Relaxed structures: AuAg

Shear strain was applied to AuAg between [010] and [001]. The strain is the decrease of the right angle between them, in hundredths of a radian. Indices refer to the conventional cell of the ordered crystal (Pm). On the cubic axes of the simpler crystal in which Ag and Au aren't told apart, [001] is of the type <111> and [010] is of the type <110>. Only the atoms relaxed in the strained cells.

AuAg (Pm), relaxed in PBEsol (VASP):
{"group": "Pm", "cell": {"a": 4.992, "b": 2.851, "c": 7.071, "beta": 90.47}, "sites": [["Ag", "1a", 0.3333, 0, 0.3335], ["Ag", "1b", 0.1667, 0.5, 0.6652], ["Ag", "1b", 0.8339, 0.5, 0.3351], ["Au", "1a", 0.6667, 0, 0.6627], ["Au", "1a", 0.9997, 0, 0.0026], ["Au", "1b", 0.4996, 0.5, 0.0008]]}

AuAg (Pm), +0.75% shear strain between [010] and [001], relaxed in PBEsol (VASP):
6
Lattice="0 -0.0256 4.9915 2.8512 0.0109 0 0.026 7.0717 -0.0213" pbc="T T T"
Ag 1.442 4.705 0.818
Ag 0.009 2.35 1.657
Au 1.427 -0.002 2.494
Au 2.867 4.68 3.313
Ag 1.435 2.354 4.155
Au 0.001 -0.007 4.99

AuAg (Pm), +1.5% shear strain between [010] and [001], relaxed in PBEsol (VASP):
6
Lattice="-0.0001 -0.0256 4.9915 2.8512 0.0218 -0.0001 0.0521 7.0717 -0.0213" pbc="T T T"
Ag 1.458 4.711 0.818
Ag 0.018 2.35 1.657
Au 1.429 0.004 2.494
Au 2.882 4.691 3.314
Ag 1.444 2.359 4.155
Au 0.003 -0.007 4.99

AuAg (Pm), +2.25% shear strain between [010] and [001], relaxed in PBEsol (VASP):
6
Lattice="-0.0001 -0.0256 4.9915 2.8512 0.0327 -0.0001 0.0781 7.0717 -0.0213" pbc="T T T"
Ag 1.473 4.716 0.818
Ag 0.026 2.35 1.657
Au 1.43 0.009 2.494
Au 2.897 4.702 3.314
Ag 1.452 2.365 4.155
Au 0.004 -0.007 4.99
